Relaxed structures: CdIn2S4

In CdIn2S4, one S atom in 16 was replaced by P or Se. All runs used one cell of 28 atoms, in which the atoms and the lattice relaxed.

CdIn2S4 (I41/amd), relaxed in PBE (VASP):
{"group": "I4_1/amd", "origin": 2, "cell": {"a": 7.793, "c": 11.014}, "sites": [["Cd", "4b", 0, 0.25, 0.375], ["In", "8c", 0, 0, 0], ["S", "16h", 0, 0.0196, 0.7597]]}

P substituting for S in CdIn2S4 (I41/amd), 1 in 16, spin-polarized, relaxed in PBE (VASP):
28
Lattice="-5.5079 -0.028 5.5079 -5.4983 0 -5.4983 -0.0278 -11.0876 0.0278" pbc="T T T"
In -4.15 -9.699 -4.1
S -4.044 -7.045 -3.998
Cd -2.793 -2.781 -2.705
S -1.5 -7.045 -1.454
S -6.979 -1.499 -1.486
S -4.05 -9.578 -1.448
In -6.88 -4.185 -1.371
In -1.398 -9.699 -1.349
In -4.176 -6.947 -1.322
P -4.244 -4.293 -1.255
S -6.833 -6.858 -1.229
Cd -5.533 -11.091 0.035
S -1.295 -9.822 1.295
S -4.27 -6.858 1.335
S -6.797 -4.282 1.298
S -9.724 -1.288 1.267
In -6.91 -6.947 1.412
In -4.127 -4.185 1.382
In -1.364 -1.389 1.364
S -7.017 -9.607 1.518
S -1.462 -4.053 1.462
S -4.012 -1.499 1.481
Cd -2.783 -8.354 2.783
S -4.008 -4.054 4.008
In -4.119 -1.377 4.119
S -6.766 -1.288 4.225
S -4.267 -9.829 4.267
Cd -5.487 -5.582 5.487

Se substituting for S in CdIn2S4 (I41/amd), 1 in 16, relaxed in PBE (VASP):
28
Lattice="-5.5307 -0.0033 5.5307 -5.5282 0 -5.5282 -0.0033 -11.0435 0.0033" pbc="T T T"
S -4.043 -7.026 -4.034
S -4.038 -9.58 -1.49
S -1.494 -7.026 -1.485
S -7.033 -1.486 -1.484
In -4.159 -6.957 -1.369
In -6.951 -4.153 -1.378
S -6.816 -6.811 -1.26
Se -4.215 -4.219 -1.313
Cd -0.015 -5.537 0.015
Cd -5.533 -0.005 0.005
S -1.28 -9.776 1.28
S -4.268 -6.811 1.287
S -6.797 -4.266 1.268
S -9.795 -1.256 1.259
In -9.684 -9.662 1.377
In -6.92 -6.924 1.392
In -4.15 -4.153 1.423
In -1.395 -1.381 1.395
S -7.029 -9.569 1.501
S -1.501 -4.033 1.501
S -4.044 -1.486 1.504
Cd -8.207 -2.671 2.679
Cd -2.768 -8.288 2.768
S -4.059 -4.029 4.059
In -4.143 -1.354 4.143
In -6.906 -9.662 4.156
S -4.259 -9.759 4.259
S -6.787 -1.256 4.266
